Relaxed structures: Cd2HgTe3

In Cd2HgTe3, one Cd atom in 12 (site 4 of 4) was replaced by Mg, Zn or In. All runs used one cell of 36 atoms, in which the atoms and the lattice relaxed.

Cd2HgTe3 (P3m1), relaxed in HISS:
{"group": "P3m1", "cell": {"a": 4.615, "c": 22.578}, "sites": [["Cd", "1a", 0, 0, 0.0001], ["Cd", "1b", "1/3", "2/3", 0.3331], ["Cd", "1b", "1/3", "2/3", 0.8333], ["Cd", "1c", "2/3", "1/3", 0.6663], ["Hg", "1a", 0, 0, 0.4998], ["Hg", "1c", "2/3", "1/3", 0.1667], ["Te", "1a", 0, 0, 0.1254], ["Te", "1a", 0, 0, 0.6249], ["Te", "1b", "1/3", "2/3", 0.4584], ["Te", "1b", "1/3", "2/3", 0.9586], ["Te", "1c", "2/3", "1/3", 0.2918], ["Te", "1c", "2/3", "1/3", 0.7916]]}

Mg substituting for Cd (site 4 of 4) in Cd2HgTe3 (P3m1), 1 in 12, relaxed in r2SCAN:
{"group": "P31m", "cell": {"a": 8.035, "c": 22.694}, "sites": [["Cd", "1a", 0, 0, 0.3331], ["Cd", "2b", "1/3", "2/3", 0.333], ["Cd", "2b", "1/3", "2/3", 0.833], ["Cd", "3c", 0, 0.3333, 0.6672], ["Cd", "3c", 0, 0.6676, 0.9993], ["Hg", "3c", 0, 0.3335, 0.1665], ["Hg", "3c", 0, 0.6666, 0.5005], ["Mg", "1a", 0, 0, 0.8332], ["Te", "1a", 0, 0, 0.4583], ["Te", "1a", 0, 0, 0.9566], ["Te", "2b", "1/3", "2/3", 0.4582], ["Te", "2b", "1/3", "2/3", 0.9582], ["Te", "3c", 0, 0.3295, 0.7925], ["Te", "3c", 0, 0.3334, 0.2919], ["Te", "3c", 0, 0.6664, 0.6258], ["Te", "3c", 0, 0.6669, 0.1243]]}

Mg substituting for Cd (site 4 of 4) in Cd2HgTe3 (P3m1), 1 in 12, relaxed in PBEsol:
{"group": "P31m", "cell": {"a": 7.956, "c": 22.478}, "sites": [["Cd", "1a", 0, 0, 0.6669], ["Cd", "2b", "1/3", "2/3", 0.1669], ["Cd", "2b", "1/3", "2/3", 0.6669], ["Cd", "3c", 0, 0.3328, 0.0006], ["Cd", "3c", 0, 0.6665, 0.3329], ["Hg", "3c", 0, 0.3334, 0.4996], ["Hg", "3c", 0, 0.6666, 0.8335], ["Mg", "1a", 0, 0, 0.1667], ["Te", "1a", 0, 0, 0.0427], ["Te", "1a", 0, 0, 0.5419], ["Te", "2b", "1/3", "2/3", 0.0417], ["Te", "2b", "1/3", "2/3", 0.5419], ["Te", "3c", 0, 0.3332, 0.8757], ["Te", "3c", 0, 0.3334, 0.3743], ["Te", "3c", 0, 0.6667, 0.7081], ["Te", "3c", 0, 0.6687, 0.2076]]}

Mg substituting for Cd (site 4 of 4) in Cd2HgTe3 (P3m1), 1 in 12, relaxed in HISS:
{"group": "P31m", "cell": {"a": 7.988, "c": 22.561}, "sites": [["Cd", "1a", 0, 0, 0.3331], ["Cd", "2b", "1/3", "2/3", 0.3331], ["Cd", "2b", "1/3", "2/3", 0.833], ["Cd", "3c", 0, 0.3333, 0.6667], ["Cd", "3c", 0, 0.6674, 0.9998], ["Hg", "3c", 0, 0.3334, 0.1665], ["Hg", "3c", 0, 0.6666, 0.5], ["Mg", "1a", 0, 0, 0.8332], ["Te", "1a", 0, 0, 0.4586], ["Te", "1a", 0, 0, 0.9572], ["Te", "2b", "1/3", "2/3", 0.4585], ["Te", "2b", "1/3", "2/3", 0.9584], ["Te", "3c", 0, 0.3303, 0.7922], ["Te", "3c", 0, 0.3333, 0.2917], ["Te", "3c", 0, 0.6665, 0.6252], ["Te", "3c", 0, 0.6668, 0.1251]]}

Zn substituting for Cd (site 4 of 4) in Cd2HgTe3 (P3m1), 1 in 12, relaxed in r2SCAN:
{"group": "P31m", "cell": {"a": 8.01, "c": 22.63}, "sites": [["Cd", "1a", 0, 0, 0.6667], ["Cd", "2b", "1/3", "2/3", 0.1674], ["Cd", "2b", "1/3", "2/3", 0.6669], ["Cd", "3c", 0, 0.3294, 0.0025], ["Cd", "3c", 0, 0.67, 0.3309], ["Hg", "3c", 0, 0.3339, 0.4985], ["Hg", "3c", 0, 0.6659, 0.8343], ["Te", "1a", 0, 0, 0.049], ["Te", "1a", 0, 0, 0.5411], ["Te", "2b", "1/3", "2/3", 0.0421], ["Te", "2b", "1/3", "2/3", 0.5415], ["Te", "3c", 0, 0.3321, 0.8771], ["Te", "3c", 0, 0.3359, 0.3729], ["Te", "3c", 0, 0.6666, 0.7086], ["Te", "3c", 0, 0.6826, 0.2053], ["Zn", "1a", 0, 0, 0.1671]]}

Zn substituting for Cd (site 4 of 4) in Cd2HgTe3 (P3m1), 1 in 12, relaxed in PBEsol:
{"group": "P31m", "cell": {"a": 7.93, "c": 22.419}, "sites": [["Cd", "1a", 0, 0, 0.3334], ["Cd", "2b", "1/3", "2/3", 0.3331], ["Cd", "2b", "1/3", "2/3", 0.8327], ["Cd", "3c", 0, 0.3302, 0.6693], ["Cd", "3c", 0, 0.6705, 0.9975], ["Hg", "3c", 0, 0.3341, 0.1656], ["Hg", "3c", 0, 0.6661, 0.5015], ["Te", "1a", 0, 0, 0.4589], ["Te", "1a", 0, 0, 0.9512], ["Te", "2b", "1/3", "2/3", 0.4584], ["Te", "2b", "1/3", "2/3", 0.9579], ["Te", "3c", 0, 0.3179, 0.7948], ["Te", "3c", 0, 0.3334, 0.2913], ["Te", "3c", 0, 0.6642, 0.6271], ["Te", "3c", 0, 0.6678, 0.1228], ["Zn", "1a", 0, 0, 0.8329]]}

Zn substituting for Cd (site 4 of 4) in Cd2HgTe3 (P3m1), 1 in 12, relaxed in HISS:
{"group": "P31m", "cell": {"a": 7.965, "c": 22.495}, "sites": [["Cd", "1a", 0, 0, 0.3333], ["Cd", "2b", "1/3", "2/3", 0.3331], ["Cd", "2b", "1/3", "2/3", 0.8327], ["Cd", "3c", 0, 0.3304, 0.6686], ["Cd", "3c", 0, 0.6702, 0.9981], ["Hg", "3c", 0, 0.334, 0.1658], ["Hg", "3c", 0, 0.6662, 0.501], ["Te", "1a", 0, 0, 0.4592], ["Te", "1a", 0, 0, 0.9517], ["Te", "2b", "1/3", "2/3", 0.4588], ["Te", "2b", "1/3", "2/3", 0.9581], ["Te", "3c", 0, 0.3184, 0.7944], ["Te", "3c", 0, 0.3334, 0.2912], ["Te", "3c", 0, 0.6644, 0.6264], ["Te", "3c", 0, 0.6677, 0.1237], ["Zn", "1a", 0, 0, 0.833]]}

In substituting for Cd (site 4 of 4) in Cd2HgTe3 (P3m1), 1 in 12, relaxed in r2SCAN:
{"group": "P31m", "cell": {"a": 8.094, "c": 22.648}, "sites": [["Cd", "1a", 0, 0, 0.6671], ["Cd", "2b", "1/3", "2/3", 0.1648], ["Cd", "2b", "1/3", "2/3", 0.667], ["Cd", "3c", 0, 0.336, 0.9978], ["Cd", "3c", 0, 0.6666, 0.3366], ["Hg", "3c", 0, 0.3333, 0.5035], ["Hg", "3c", 0, 0.6648, 0.8335], ["In", "1a", 0, 0, 0.1674], ["Te", "1a", 0, 0, 0.0401], ["Te", "1a", 0, 0, 0.5412], ["Te", "2b", "1/3", "2/3", 0.0402], ["Te", "2b", "1/3", "2/3", 0.5411], ["Te", "3c", 0, 0.3319, 0.8736], ["Te", "3c", 0, 0.3332, 0.3751], ["Te", "3c", 0, 0.6614, 0.2087], ["Te", "3c", 0, 0.6665, 0.7073]]}

In substituting for Cd (site 4 of 4) in Cd2HgTe3 (P3m1), 1 in 12, relaxed in PBEsol:
{"group": "P31m", "cell": {"a": 8.01, "c": 22.427}, "sites": [["Cd", "1a", 0, 0, 0.667], ["Cd", "2b", "1/3", "2/3", 0.1647], ["Cd", "2b", "1/3", "2/3", 0.667], ["Cd", "3c", 0, 0.3359, 0.998], ["Cd", "3c", 0, 0.6667, 0.3364], ["Hg", "3c", 0, 0.3333, 0.5031], ["Hg", "3c", 0, 0.6652, 0.8334], ["In", "1a", 0, 0, 0.1674], ["Te", "1a", 0, 0, 0.0397], ["Te", "1a", 0, 0, 0.5412], ["Te", "2b", "1/3", "2/3", 0.0402], ["Te", "2b", "1/3", "2/3", 0.5412], ["Te", "3c", 0, 0.3321, 0.8737], ["Te", "3c", 0, 0.3332, 0.3753], ["Te", "3c", 0, 0.6603, 0.2089], ["Te", "3c", 0, 0.6665, 0.7074]]}
